Ru2CoNiPt4 (R-3m)

Ru2CoNiPt4 was modelled from Ru2CoNiAl4 (R-3m; itself made from RuNiAl2 by substitution) by replacing Al by Pt.

We optimised the atoms and lattice with plane-wave PBEsol in VASP, keeping the symmetry. We then ran r2SCAN (VASP) and WC (GPAW) on the result. For comparison we relaxed it with the machine-learned potential SevenNet-0.

Computing times, on virtual CPUs of a shared server
Method | k-points | One run
PBEsol (VASP) | 11×11×11 | not given
WC (GPAW) | 11×11×11 | 22 min on 8 CPUs
r2SCAN (VASP) | 11×11×11 | not given
SevenNet-0 | n/a | under 1 s on 1 CPU
One run is the wall time to compute the 8-atom cell from scratch, at fixed geometry with those k-points, plus any analysis of its bands, orbitals and charges, which differs between methods.

A machine-learned potential finds that this structure, once disturbed, distorts and gains at least 152 meV per atom. The density of states is a broadened average over interpolated bands, and can be 20% or more from the value at the Fermi level itself. The spins were started parallel, and another order may lie lower.

The crystal is trigonal (R-3m). Its primitive cell in extended XYZ format, in Å:
8
Lattice="4.2761 0 0 2.138 3.7032 0 0 -2.4688 7.0137" pbc="T T T"
Pt 4.276 2.469 0.774
Pt 4.276 0 2.483
Pt 2.138 1.234 4.531
Pt 2.138 -1.234 6.24
Co 2.138 -1.234 3.507
Ni 0 0 0
Ru 2.138 1.234 1.914
Ru 4.276 0 5.1

At 0 K, SevenNet-0 finds it unstable against strain. In PBEsol it is unstable against its elements.

Formation energy (eV/atom): PBEsol gives 0.292, SevenNet-0 gives 0.104
Spin moment per atom (μB): PBEsol gives 0.48, r2SCAN gives 0.64, WC gives 0.41
Volume per atom (Å³): PBEsol gives 13.88, SevenNet-0 gives 14.13
Density of states at E_F (states/eV per atom): PBEsol gives 1.46, r2SCAN gives 1.10, WC gives 1.52

It has no band gap in PBEsol, and the states at the Fermi level are mainly Pt d and Ru d.